Computed properties of LiNbS2 (P-6m2)

LiNbS2 was modelled from LiNbS2 (P63/mmc) by rearranging the Li and Nb atoms into a pattern of space group P-6m2.

The geometry is from PBEsol (GPAW, 450 eV cutoff) under symmetry constraints. Values from the machine-learned potential SevenNet-0 follow a separate relaxation.

Computing times, on virtual CPUs of a shared server
Method | k-points | One run
PBEsol (GPAW) | 12×12×2 | 2.5 min on 6 CPUs
SevenNet-0 | n/a | under 1 s on 1 CPU
One run is the wall time to compute the 16-atom cell from scratch, at fixed geometry with those k-points, plus any analysis of its bands, orbitals and charges, which differs between methods.

The density of states is a broadened average over interpolated bands, and can be 20% or more from the value at the Fermi level itself. The formation energy's elemental references include the S8 molecule.

The crystal is hexagonal (P-6m2). Its primitive cell in POSCAR format:
LiNbS2
1.0
3.2879 0 0
-1.644 2.8474 0
0 0 26.7403
Li Nb S
4 4 8
Direct
0 0 0.0038
0 0 0.2462
0 0 0.125
0 0 0.625
0 0 0.5
0 0 0.75
0 0 0.3782
0 0 0.8718
0.3333 0.6667 0.0591
0.3333 0.6667 0.559
0.3333 0.6667 0.1909
0.3333 0.6667 0.691
0.6667 0.3333 0.3193
0.6667 0.3333 0.8124
0.6667 0.3333 0.4376
0.6667 0.3333 0.9307

At 0 K, SevenNet-0 finds it unstable, with imaginary vibration in a supercell of 64 atoms (down to 75i cm⁻¹). In PBEsol another ordering, of space group P63/mmc, lies 283 meV/atom lower.

Formation energy (eV/atom): PBEsol gives −1.150, SevenNet-0 gives −1.031
Volume per atom (Å³): PBEsol gives 15.65, SevenNet-0 gives 16.04
Bulk modulus (GPa): SevenNet-0 gives 63
Density of states within 0.4 eV of E_F (states/eV per atom): PBEsol gives 0.33

It has no band gap in PBEsol, and the states at the Fermi level are mainly Nb d and S p.